Crystal record: In2Ga2PSb3 (Cm)

This crystal was derived from In4PSb3 (Cm; itself made from InSb by substitution) by replacing 50% of the In by Ga in an ordered pattern.

The geometry is from PBEsol (VASP, 450 eV cutoff) under symmetry constraints. Values from the machine-learned potential MACE-MPA-0 follow a separate relaxation.

Computing times, on virtual CPUs of a shared server
Method | k-points | One run
PBEsol (VASP) | 10×10×5 | 3.7 min on 8 CPUs
LAK (VASP) | 10×10×5 | 11 min on 16 CPUs
MACE-MPA-0 | n/a | under 1 s on 1 CPU
One run is the wall time to compute the 8-atom cell from scratch, at fixed geometry with those k-points, plus any analysis of its bands, orbitals and charges, which differs between methods.

The formation energy's elemental references include orthorhombic P.

The crystal is monoclinic (Cm). Its primitive cell in POSCAR format:
In2Ga2PSb3
1.0
-1.2628 7.1196 -2.1645
-1.2628 7.1196 2.1645
7.5512 0.0001 0
P Ga In Sb
1 2 2 3
Direct
0.553 0.553 0.1692
0.0049 0.0049 0.0162
0.2568 0.2568 0.7563
0.5051 0.5051 0.4826
0.7318 0.7318 0.2404
0.8188 0.8188 0.9375
0.0715 0.0715 0.7053
0.3081 0.3081 0.4425

In has 1 P at 2.55 to 2.58 and 3 Sb at 2.76 to 2.81 Å.

Property | Method and value
Formation energy (eV/atom) | PBEsol gives −0.095, MACE-MPA-0 gives −0.144
Volume per atom (Å³) | PBEsol gives 29.09, MACE-MPA-0 gives 30.41
Bulk modulus (GPa) | MACE-MPA-0 gives 46

It has no band gap in PBEsol.

At 0 K, MACE-MPA-0 finds no imaginary vibration in a supercell of 64 atoms. Its PBEsol energy of mixing from In4PSb3 and Ga4PSb3 in the Cm structure is +22 meV/atom.